Crystal record: Na2AlGaTe4 (Pc)

Na2AlGaTe4 was built from CuGaTe2 (I-42d) by making a 2 + 2 superlattice of Ga and Al (110) planes, then replacing Cu by Na.

Method
The geometry is from HSE06 (VASP, 520 eV cutoff) under symmetry constraints. Values from r2SCAN (VASP) and the machine-learned potential PET-OMat-S follow a separate relaxation.

Computing times, on virtual CPUs of a shared Intel Xeon server
Method | k-points | One run
HSE06 (VASP) | 2×2×2 | 7.3 min on 16 CPUs
r2SCAN (VASP) | 4×4×3 | 3.8 min on 16 CPUs
PET-OMat-S | n/a | under 1 s on 1 CPU
One run is the wall time to compute the 16-atom cell from scratch, at fixed geometry with those k-points, plus any analysis of its bands, orbitals and charges, which differs between methods. Semilocal runs correct the energies, forces and stresses of HSE06 (VASP) for a coarse k-mesh, and a single run's time leaves them out.

The cell's proportions changed by 40% as it relaxed. Spin-orbit coupling is left out of the properties listed below, though the crystal holds Te. The HSE06 k-mesh is coarse, which can put its gap about 0.05 eV off.

Structure
The crystal is monoclinic, Pc (No. 7), with a = 7.376 Å, b = 10.063 Å, c = 7.374 Å, β = 94.2°. Its sites are Na 2a (0.498, 0.1242, 0.501), 2a (0.003, 0.3757, 0.497); Al 2a (0.000, 0.1251, 0.000); Ga 2a (0.500, 0.3754, 0.000); Te 2a (0.654, 0.1535, 0.903), 2a (0.152, 0.6538, 0.403), 2a (0.597, 0.4025, 0.348), 2a (0.096, 0.0963, 0.347).

Stability
At 0 K, PET-OMat-S finds no imaginary vibration in a supercell of 64 atoms.

Properties
Property | Method and value
Band gap (eV) | HSE06 gives 2.58, r2SCAN gives 2.21
Formation energy (eV/atom) | HSE06 gives −0.765, r2SCAN gives −0.779, PET-OMat-S gives −0.646
Volume per atom (Å³) | HSE06 gives 34.12, r2SCAN gives 33.83, PET-OMat-S gives 35.12
Bulk modulus (GPa) | PET-OMat-S gives 21
Harmonic-mean electron mass (m_e) | r2SCAN gives 0.333

In HSE06 the gap is direct; the valence edge is mainly Te p; the conduction edge is mainly Te s, Ga s and Te p. PBEsol in the program GPAW disagrees on the harmonic-mean electron mass, giving 0.222 m_e. GAM in the program VASP disagrees on the formation energy, giving −0.433 eV/atom.